Crystal record: Na2NiPbO4 (P2/m)

The starting structure is a calculated one from the Alexandria database (agm004764190).

Structure relaxed by r2SCAN in our DFT code. Relaxed separately: PBEsol (our DFT code) and the machine-learned potential MACE-MPA-0.

Computing times, on virtual CPUs of a shared AMD EPYC server
Method | k-points | One run
r2SCAN (our DFT code) | 5×8×5 | 84 s on 1 CPU
r2SCAN (VASP) | 5×8×5 | not given
PBEsol (our DFT code) | 5×8×5 | 61 s on 1 CPU
mBJ (VASP) | 5×8×5 | not given
mTASK (VASP) | 5×8×5 | not given
HSE06 (our DFT code) | 3×5×3 | 56 s on 1 CPU
HSEsol (VASP) | 3×5×3 | not given
HSE06 (VASP) | 3×5×3 | not given
MACE-MPA-0 | n/a | under 1 s on 1 CPU
PBEsol+DMFT (w2dynamics) | 10×6×6 | not given
One run is the wall time to compute the 8-atom cell from scratch, at fixed geometry with those k-points, plus any analysis of its bands, orbitals and charges, which differs between methods. DMFT's k-points and times are for primitive cells, which can have fewer atoms, and one run covers its bands and all the iterations of its loop.

r2SCAN often misses the gap of magnetic compounds like this one. Bulk Na2NiPbO4 was computed with parallel spins. At its relaxed geometry under PBEsol, the lower of two antiparallel starts ends within 15 meV per magnetic atom, so the true order is left open.

Method | Formation energy (eV/atom) | Bulk modulus (GPa) | Shear modulus (GPa)
r2SCAN | −1.391 | n/a | n/a
PBEsol | −1.161 | 98 | 58
MACE-MPA-0 | n/a | 90 | 56

At 0 K, PBEsol finds no imaginary vibration at the zone centre.

data_Na2NiPbO4
_symmetry_space_group_name_H-M 'P2/m'
_symmetry_Int_Tables_number 10
_cell_length_a 5.441
_cell_length_b 3.235
_cell_length_c 5.671
_cell_angle_alpha 90
_cell_angle_beta 108.14
_cell_angle_gamma 90
loop_
_atom_site_label
_atom_site_fract_x
_atom_site_fract_y
_atom_site_fract_z
O1 0.2503 0 0.7196
O2 0.2686 0.5 0.2946
Na1 0 0 0
Na2 0.5 0.5 0
Ni1 0.5 0 0.5
Pb1 0 0.5 0.5

Na has 6 O at 2.38 to 2.45 Å; Ni has 6 O at 2.11 to 2.16 Å; Pb has 6 O at 2.13 to 2.23 Å.